Relaxed structures: MnRhCoSi

Films of MnRhCoSi with (110) faces were cut to different thicknesses. Each has the bulk's composition, and bare surfaces. The in-plane lattice was held at the bulk's, and all atoms relaxed.

The (110) surface of MnRhCoSi (F-43m), 4.1 Å film, spin-polarized, relaxed in PBEsol:
8
Lattice="5.7596 0 0 0 4.0727 0 0 0 15.0363" pbc="T T F"
Mn 2.976 2.036 6.294
Rh 1.321 0 6.526
Si 5.678 2.036 6.614
Co 4.424 0 6.734
Co 1.544 2.036 8.303
Si 2.798 0 8.422
Rh 4.201 2.036 8.51
Mn 0.097 0 8.742

The (110) surface of MnRhCoSi (F-43m), 6.1 Å film, spin-polarized, relaxed in PBEsol:
12
Lattice="5.7596 0 0 0 4.0727 0 0 0 17.0727" pbc="T T F"
Mn 2.942 2.036 6.323
Rh 1.391 0 6.576
Si 5.721 2.036 6.557
Co 4.401 0 6.681
Mn 0.006 0 8.536
Si 2.845 0 8.536
Co 1.433 2.036 8.536
Rh 4.244 2.036 8.536
Co 4.401 0 10.392
Rh 1.391 0 10.497
Si 5.721 2.036 10.516
Mn 2.942 2.036 10.75

The (110) surface of MnRhCoSi (F-43m), 8.1 Å film, spin-polarized, relaxed in PBEsol:
16
Lattice="5.7596 0 0 0 4.0727 0 0 0 19.109" pbc="T T F"
Mn 2.955 2.036 6.324
Si 5.73 2.036 6.528
Rh 1.381 0 6.586
Co 4.399 0 6.681
Si 2.855 0 8.504
Co 1.433 2.036 8.539
Mn 5.749 0 8.562
Rh 4.296 2.036 8.56
Rh 1.417 0 10.549
Mn 2.869 2.036 10.547
Co 4.313 0 10.57
Si 5.734 2.036 10.605
Co 1.519 2.036 12.428
Rh 4.26 2.036 12.523
Si 2.85 0 12.581
Mn 0.075 0 12.785
